Trigonal In4Ga3BSb8 from first principles

This crystal was built from InBSb2 (P3m1; itself made from InN by substitution) by replacing 75% of the B by Ga in an ordered pattern.

How was it computed?
We optimised the atoms and lattice with plane-wave r2SCAN in VASP, keeping the symmetry. For comparison we relaxed it with PBEsol (VASP), the machine-learned potential PET-OMAD-S and MS-B86bl (VASP).

Computing times, on virtual CPUs of a shared AMD EPYC server
Method | k-points | One run
r2SCAN (VASP) | 5×5×5 | 3.3 min on 12 CPUs
PBEsol (VASP) | 5×5×5 | 2.4 min on 8 CPUs
r2SCAN+rVV10 (VASP) | 5×5×5 | 9.1 min on 8 CPUs
MS-B86bl (VASP) | 5×5×5 | 2.7 min on 16 CPUs
HSE06 (VASP) | 3×3×3 | 32 min on 16 CPUs
PET-OMAD-S | n/a | under 1 s on 1 CPU
One run is the wall time to compute the 16-atom cell from scratch, at fixed geometry with those k-points, plus any analysis of its bands, orbitals and charges, which differs between methods.

MS-B86bl is a meta-GGA “made simple”, meant for molecules on metals. The density of states is a broadened average over interpolated bands, and can be 20% or more from the value at the Fermi level itself.

Where are the atoms?
data_In4Ga3BSb8
_symmetry_space_group_name_H-M 'P3m1'
_symmetry_Int_Tables_number 156
_cell_length_a 8.787
_cell_length_b 8.787
_cell_length_c 7.294
_cell_angle_alpha 90
_cell_angle_beta 90
_cell_angle_gamma 120
loop_
_atom_site_label
_atom_site_fract_x
_atom_site_fract_y
_atom_site_fract_z
Ga1 0.1669 0.3337 0.0039
B1 0.6667 0.3333 0.0005
In1 0.3469 0.1735 0.5069
In2 0.3333 0.6667 0.5049
Sb1 0.3648 0.1824 0.8962
Sb2 0.3333 0.6667 0.8904
Sb3 0.1646 0.3292 0.3678
Sb4 0.6667 0.3333 0.3199

What does the calculation predict?
Method | Formation energy (eV/atom) | Volume per atom (Å³) | Bulk modulus (GPa) | Density of states within 0.4 eV of E_F (states/eV per atom)
r2SCAN | −0.060 | 30.48 | n/a | 0.07
PBEsol | 0.061 | 29.97 | n/a | 0.11
PET-OMAD-S | 0.046 | 29.88 | 47 | n/a
MS-B86bl | 0.034 | 30.82 | n/a | 0.09

It has no band gap in r2SCAN.

What is known of its stability?
At 0 K, PET-OMAD-S finds no imaginary vibration at the zone centre.